Ti3W3C5 (Cm)

The starting structure is that of Nb6C5 (C2/m), with Nb replaced by equal parts of Ti and W in one ordered arrangement.

How was it computed?
PBEsol: plane-wave DFT (our DFT code), gave the structure
PET-OMat-S: machine-learned potential, relaxed for itself

Computing times, on virtual CPUs of a shared Intel Xeon (Granite Rapids) server
Method | k-points | One run
PBEsol (our DFT code) | 7×7×6 | 2.6 min on 1 CPU
r2SCAN (VASP) | 7×7×6 | not given
PET-OMat-S | n/a | under 1 s on 1 CPU
One run is the wall time to compute the 11-atom cell from scratch, at fixed geometry with those k-points, plus any analysis of its bands, orbitals and charges, which differs between methods.

The density of states is a broadened average over interpolated bands, and can be 20% or more from the value at the Fermi level itself. The formation energy's elemental references include diamond-cubic C. The k-mesh alone can make changes of about 3% in the density of states, so its trend here is hardly resolved.

What does the calculation predict?
Property | PBEsol | PET-OMat-S
Formation energy (eV/atom) | −0.590 | −0.520
Volume per atom (Å³) | 10.82 | 11.14
Bulk modulus (GPa) | n/a | 222
Density of states within 0.4 eV of E_F (states/eV per atom) | 0.36 | n/a

It has no band gap in PBEsol, and the states at the Fermi level are mainly W d and Ti d.

What is known of its stability?
At 0 K, PET-OMat-S finds no imaginary vibration at the zone centre.

Where are the atoms?
The crystal is monoclinic (Cm). Its primitive cell in JSON:
{"lattice_angstrom": [[-5.2497, 0.0, 0.0], [2.6183, -4.5502, 0.0], [0.8796, 1.5209, 4.981]], "species": ["C", "C", "C", "C", "C", "Ti", "Ti", "Ti", "W", "W", "W"], "fractional": [[0.5028, 0.5028, 0.5034], [0.664, 0.3335, 0.9965], [0.3335, 0.664, 0.9965], [0.8338, 0.1657, 0.5034], [0.1657, 0.8338, 0.5034], [0.2649, 0.2649, 0.7355], [0.5632, 0.9166, 0.7457], [0.9166, 0.5632, 0.7457], [0.7383, 0.7383, 0.2628], [0.0835, 0.434, 0.2535], [0.434, 0.0835, 0.2535]]}